Cd2AlO4 (Fd-3m)

Cd2AlO4 was modelled from Mn2AlO4 (Fd-3m) by replacing Mn by Cd.

The geometry is from PBE (our DFT code, 420 eV cutoff) under symmetry constraints. Values from the machine-learned potential PET-OMat-S follow a separate relaxation.

Computing times, on virtual CPUs of a shared Intel Xeon (Granite Rapids) server
Method | k-points | One run
PBE (our DFT code) | 7×7×7 | 2.2 min on 1 CPU
SCAN (VASP) | 7×7×7 | not given
HSEsol (our DFT code) | 4×4×4 | 1.9 min on 4 CPUs
PET-OMat-S | n/a | 1.1 s on 1 CPU
One run is the wall time to compute the 14-atom cell from scratch, at fixed geometry with those k-points, plus any analysis of its bands, orbitals and charges, which differs between methods.

The density of states is a broadened average over interpolated bands, and can be 20% or more from the value at the Fermi level itself. The orbitals' densities at the program's own Fermi level add up to more than the PBE density of states. Two such values in three are over 10% too low, and some by half.

Cubic, Fd-3m (No. 227, origin choice 1), with a = 8.939 Å
O 32e (0.133, 0.133, 0.367)
Al 8a (0, 0, 0)
Cd 16d (0.125, 0.125, 0.625)

Method | Formation energy (eV/atom) | Volume per atom (Å³) | Bulk modulus (GPa) | Density of states within 0.4 eV of E_F (states/eV per atom)
PBE | −1.448 | 12.75 | n/a | 0.59
PET-OMat-S | n/a | 12.87 | 130 | n/a

It has no band gap in PBE, and the states at the Fermi level are mainly O p.

At 0 K, PET-OMat-S finds no imaginary vibration at the zone centre.